Crystal record: Sn4Ge4TeSSe6 (Pm)

Sn4Ge4TeSSe6 was modelled from Sn2Ge2SSe3 (R3m; itself made from GeSe by substitution) by replacing 50% of the S by Te in an ordered pattern.

We optimised the atoms and lattice with plane-wave r2SCAN in VASP, keeping the symmetry. For comparison we relaxed it with the hybrid HSE06 (VASP).

Computing times, on virtual CPUs of a shared Intel Xeon server
Method | k-points | One run
r2SCAN (VASP) | 6×4×2 | not given
r2SCAN (GPAW) | 6×4×2 | 13 min on 8 CPUs
GLLB-SC (GPAW) | 6×4×2 | 4 min on 2 CPUs
HSE06 (VASP) | 3×2×1 | not given
SCAN0 (VASP) | 4×2×1 | not given
One run is the wall time to compute the 16-atom cell from scratch, at fixed geometry with those k-points, plus any analysis of its bands, orbitals and charges, which differs between methods. Semilocal runs correct the energies, forces and stresses of HSE06 (VASP) for a coarse k-mesh, and a single run's time leaves them out.

Spin-orbit coupling is left out of the properties listed below, though the crystal holds Te. The formation energy's elemental references include the S8 molecule. The HSE06 k-mesh is coarse, which can put its gap about 0.1 eV off.

The crystal is monoclinic (Pm). Its primitive cell in extended XYZ format, in Å:
16
Lattice="-2.0392 -3.5319 0 -6.6577 3.8438 0.1961 2.5432 -1.4683 -13.5346" pbc="T T T"
Te 0.24 -0.139 -5.305
S -3.969 -0.063 -5.226
Ge 0.013 -2.362 -6.991
Ge -2.331 1.346 -6.616
Ge -0.043 0.025 -9.958
Ge -4.349 0.156 -9.816
Se -6.293 1.279 -1.596
Se -2.013 1.162 -1.618
Se -4.071 2.35 -8.347
Se -1.799 -1.316 -8.488
Se 0.56 -2.678 -11.68
Se -1.785 1.031 -11.585
Sn 2.45 -1.415 -13.341
Sn -1.888 -1.265 -13.263
Sn -4.36 2.517 -3.212
Sn -2.235 -1.064 -3.397

At 0 K, the machine-learned potential SevenNet-l3i5 finds no imaginary vibration in a supercell of 32 atoms.

Property | r2SCAN | HSE06
Band gap (eV) | 0.29 | 0.41
Formation energy (eV/atom) | −0.256 | −0.250
Volume per atom (Å³) | 26.37 | 25.93

The r2SCAN gap is so narrow that the bands may be crossed or inverted. SCAN0 typically makes a semiconductor's gap 0.7 eV too wide. The hybrid SCAN0 in the program VASP disagrees on the band gap, giving 1.03 eV. SG4 in the program VASP has no result, as its relaxation didn't settle in 14 steps.